Relaxed structures: ZrTeS4

In ZrTeS4, every Te atom was replaced by Se or W. Each began in the structure of ZrTeS4, and the atoms and the lattice relaxed within its symmetry.

ZrTeS4 (P2/m), relaxed in HSE06+D3(BJ) (our DFT code):
{"group": "P2/m", "cell": {"a": 5.622, "b": 3.676, "c": 6.48, "beta": 90.56}, "sites": [["S", "2m", 0.2594, 0, 0.325], ["S", "2n", 0.2544, 0.5, 0.8384], ["Te", "1f", 0, 0.5, 0.5], ["Zr", "1a", 0, 0, 0]]}

ZrTeS4 (P2/m), relaxed in optB88-vdW (SIESTA):
{"group": "P2/m", "cell": {"a": 5.736, "b": 3.757, "c": 6.634, "beta": 90.57}, "sites": [["S", "2m", 0.2654, 0, 0.3182], ["S", "2n", 0.2555, 0.5, 0.8451], ["Te", "1f", 0, 0.5, 0.5], ["Zr", "1a", 0, 0, 0]]}

ZrSeS4 (P2/m), unstable to distortion according to a learned potential, relaxed in rVV10 (our DFT code):
{"group": "P2/m", "cell": {"a": 5.758, "b": 3.681, "c": 6.423, "beta": 90.32}, "sites": [["S", "2m", 0.2513, 0, 0.6662], ["S", "2n", 0.2528, 0.5, 0.1731], ["Se", "1f", 0, 0.5, 0.5], ["Zr", "1a", 0, 0, 0]]}

ZrSeS4 (P2/m), unstable to distortion according to a learned potential, relaxed in HSE06+D3(BJ) (our DFT code):
{"group": "P2/m", "cell": {"a": 5.601, "b": 3.571, "c": 6.251, "beta": 90.08}, "sites": [["S", "2m", 0.2495, 0, 0.6606], ["S", "2n", 0.2548, 0.5, 0.178], ["Se", "1f", 0, 0.5, 0.5], ["Zr", "1a", 0, 0, 0]]}

ZrSeS4 (P2/m), unstable to distortion according to a learned potential, relaxed in optB88-vdW (SIESTA):
{"group": "P2/m", "cell": {"a": 5.709, "b": 3.667, "c": 6.4, "beta": 90.34}, "sites": [["S", "2m", 0.2582, 0, 0.6706], ["S", "2n", 0.2577, 0.5, 0.1692], ["Se", "1f", 0, 0.5, 0.5], ["Zr", "1a", 0, 0, 0]]}

ZrWS4 (P2/m), unstable to distortion according to a learned potential, relaxed in r2SCAN+D3(BJ) (our DFT code):
{"group": "P2/m", "cell": {"a": 5.857, "b": 3.414, "c": 5.945, "beta": 90.36}, "sites": [["S", "2m", 0.2539, 0, 0.3486], ["S", "2n", 0.2612, 0.5, 0.8202], ["W", "1f", 0, 0.5, 0.5], ["Zr", "1a", 0, 0, 0]]}

ZrWS4 (P2/m), unstable to distortion according to a learned potential, relaxed in HSE06+D3(BJ) (our DFT code):
{"group": "P2/m", "cell": {"a": 5.631, "b": 3.34, "c": 5.836, "beta": 90.47}, "sites": [["S", "2m", 0.2667, 0, 0.3482], ["S", "2n", 0.2744, 0.5, 0.8202], ["W", "1f", 0, 0.5, 0.5], ["Zr", "1a", 0, 0, 0]]}

ZrWS4 (P2/m), unstable to distortion according to a learned potential, relaxed in optB88-vdW (SIESTA):
{"group": "P2/m", "cell": {"a": 5.84, "b": 3.433, "c": 5.968, "beta": 90.33}, "sites": [["S", "2m", 0.2591, 0, 0.3477], ["S", "2n", 0.2658, 0.5, 0.8213], ["W", "1f", 0, 0.5, 0.5], ["Zr", "1a", 0, 0, 0]]}
